Mo5Ge2Si3 (P4/mmm)

This crystal was modelled from Ru5Ge2Si3 (P4/mmm; itself made from RuSi by substitution) by replacing Ru by Mo.

The geometry is from r2SCAN (our DFT code, 500 eV cutoff) under symmetry constraints. Single-point runs followed with the hybrid HSE06 (our DFT code). Values from PBEsol (our DFT code) and the machine-learned potential PET-OMAD-S follow a separate relaxation.

Computing times, on virtual CPUs of a shared AMD EPYC server
Method | k-points | One run
r2SCAN (our DFT code) | 11×11×2 | 47 s on 1 CPU
PBEsol (our DFT code) | 11×11×2 | 27 s on 1 CPU
r2SCAN+rVV10 (our DFT code) | 11×11×2 | 26 s on 1 CPU
MVS (VASP) | 11×11×2 | not given
HSE06 (our DFT code) | 10×10×2 | 51 s on 4 CPUs
HSE12s (our DFT code) | 10×10×2 | 53 s on 4 CPUs
PET-OMAD-S | n/a | under 1 s on 1 CPU
One run is the wall time to compute the 10-atom cell from scratch, at fixed geometry with those k-points, plus any analysis of its bands, orbitals and charges, which differs between methods.

A machine-learned potential finds that this structure, once disturbed, distorts and gains at least 13 meV per atom. HSE06 tends to make a metal's bands too wide and its moments too large, so a GGA is often nearer to measurement. The density of states is a broadened average over interpolated bands, and can be 20% or more from the value at the Fermi level itself.

{"space_group": "P4/mmm (No. 123)", "abc_angstrom": [3.073, 3.073, 15.208], "angles": [90, 90, 90], "sites": [["Si", "1c", 0.5, 0.5, 0], ["Si", "2h", 0.5, 0.5, 0.4035], ["Ge", "2h", 0.5, 0.5, 0.2011], ["Mo", "2g", 0, 0, 0.3063], ["Mo", "2g", 0, 0, 0.0949], ["Mo", "1b", 0, 0, 0.5]]}

Property | r2SCAN | HSE06 | PBEsol | PET-OMAD-S
Formation energy (eV/atom) | 0.051 | n/a | −0.094 | −0.120
Volume per atom (Å³) | 14.37 | n/a | 14.19 | 14.10
Bulk modulus (GPa) | n/a | n/a | 215 | 207
Density of states at E_F (states/eV per atom) | 0.94 | 0.82 | 0.98 | n/a

It has no band gap in r2SCAN, and the states at the Fermi level are mainly Mo d. It has none in HSE06 or HSE12s either.

At 0 K, PET-OMAD-S finds it unstable, with imaginary vibration in a supercell of 40 atoms (down to 48i cm⁻¹). In r2SCAN it is unstable against its elements.